Relaxed structures: ZnSnPSb

In ZnSnPSb, every Sn atom was replaced by Si, Ge or Pb. Each began in the structure of ZnSnPSb, and the atoms and the lattice relaxed within its symmetry.

ZnGePSb (I212121), held on the lattice of ZnSnPSb, relaxed in PBEsol (GPAW):
{"group": "I2_12_12_1", "cell": {"a": 5.901, "b": 5.937, "c": 11.998}, "sites": [["Ge", "4c", 0, 0.25, 0.885], ["P", "4b", 0.25, 0.0093, 0], ["Sb", "4a", 0.2377, 0.5, 0.25], ["Zn", "4c", 0, 0.25, 0.3934]]}
